Relaxed structures: AuI

In AuI, every Au atom was replaced by Li, K or Cs. Each began in the structure of AuI, and the atoms and the lattice relaxed within its symmetry.

AuI (Cmcm), relaxed in rev-vdW-DF2 (VASP):
{"group": "Cmcm", "cell": {"a": 6.726, "b": 7.02, "c": 5.705}, "sites": [["Au", "4b", 0, 0.5, 0], ["I", "4c", 0, 0.1839, 0.75]]}

AuI (Cmcm), relaxed in PBEsol+D3(BJ) (GPAW) (doubtful: it relaxed to a cell whose proportions differ from the given one's by over 8%):
{"group": "Cmcm", "cell": {"a": 6.032, "b": 6.866, "c": 5.592}, "sites": [["Au", "4b", 0, 0.5, 0], ["I", "4c", 0, 0.1723, 0.75]]}

AuI (Cmcm), relaxed in vdW-DF2 (VASP):
{"group": "Cmcm", "cell": {"a": 7.292, "b": 7.116, "c": 6.186}, "sites": [["Au", "4b", 0, 0.5, 0], ["I", "4c", 0, 0.1876, 0.75]]}

AuI (Cmcm), relaxed in r2SCAN+D3(BJ) (GPAW):
{"group": "Cmcm", "cell": {"a": 6.708, "b": 7.085, "c": 5.718}, "sites": [["Au", "4b", 0, 0.5, 0], ["I", "4c", 0, 0.1866, 0.75]]}

AuI (Cmcm), relaxed in HSE06+D3(BJ) (VASP):
{"group": "Cmcm", "cell": {"a": 6.447, "b": 6.695, "c": 5.8}, "sites": [["Au", "4b", 0, 0.5, 0], ["I", "4c", 0, 0.1778, 0.75]]}

LiI (P63/mmc), relaxed in rev-vdW-DF2 (VASP):
{"group": "P6_3/mmc", "cell": {"a": 4.192, "c": 6.911}, "sites": [["I", "2d", "1/3", "2/3", 0.75], ["Li", "2a", 0, 0, 0]]}

LiI (P63/mmc), relaxed in PBEsol+D3(BJ) (GPAW):
{"group": "P6_3/mmc", "cell": {"a": 4.076, "c": 6.698}, "sites": [["I", "2d", "1/3", "2/3", 0.75], ["Li", "2a", 0, 0, 0]]}

LiI (P63/mmc), relaxed in vdW-DF2 (VASP):
{"group": "P6_3/mmc", "cell": {"a": 4.326, "c": 7.149}, "sites": [["I", "2d", "1/3", "2/3", 0.75], ["Li", "2a", 0, 0, 0]]}

LiI (P63/mmc), relaxed in r2SCAN+D3(BJ) (GPAW):
{"group": "P6_3/mmc", "cell": {"a": 4.196, "c": 6.929}, "sites": [["I", "2d", "1/3", "2/3", 0.75], ["Li", "2a", 0, 0, 0]]}

LiI (P63/mmc), relaxed in HSE06+D3(BJ) (VASP):
{"group": "P6_3/mmc", "cell": {"a": 4.081, "c": 6.713}, "sites": [["I", "2d", "1/3", "2/3", 0.75], ["Li", "2a", 0, 0, 0]]}

LiI (P63/mmc), relaxed in vdW-DF-C09 (SIESTA):
{"group": "P6_3/mmc", "cell": {"a": 4.157, "c": 6.887}, "sites": [["I", "2d", "1/3", "2/3", 0.75], ["Li", "2a", 0, 0, 0]]}
